Relaxed structures: Fe5Co3

In Fe5Co3, one Co atom in 12 was replaced by Mn or Ni. All runs used one cell of 32 atoms, in which the atoms and the lattice relaxed.

Mn substituting for Co in Fe5Co3 (Im-3m), 1 in 12, spin-polarized, relaxed in PBEsol (Quantum ESPRESSO):
{"group": "I4/mmm", "cell": {"a": 7.929, "c": 11.191}, "sites": [["Co", "2a", 0, 0, 0], ["Co", "4d", 0, 0.5, 0.25], ["Co", "8f", 0.25, 0.25, 0.25], ["Co", "8h", 0.2497, 0.2497, 0], ["Fe", "4c", 0, 0.5, 0], ["Fe", "4e", 0, 0, 0.2503], ["Fe", "16n", 0, 0.25, 0.3751], ["Fe", "16n", 0, 0.2501, 0.1251], ["Mn", "2b", 0, 0, 0.5]]}

Ni substituting for Co in Fe5Co3 (Im-3m), 1 in 12, spin-polarized, relaxed in PBEsol (Quantum ESPRESSO):
{"group": "I4/mmm", "cell": {"a": 7.925, "c": 11.215}, "sites": [["Co", "2b", 0, 0, 0.5], ["Co", "4d", 0, 0.5, 0.25], ["Co", "8f", 0.25, 0.25, 0.25], ["Co", "8h", 0.2489, 0.2489, 0], ["Fe", "4c", 0, 0.5, 0], ["Fe", "4e", 0, 0, 0.2493], ["Fe", "16n", 0, 0.2496, 0.3752], ["Fe", "16n", 0, 0.2515, 0.1257], ["Ni", "2a", 0, 0, 0]]}
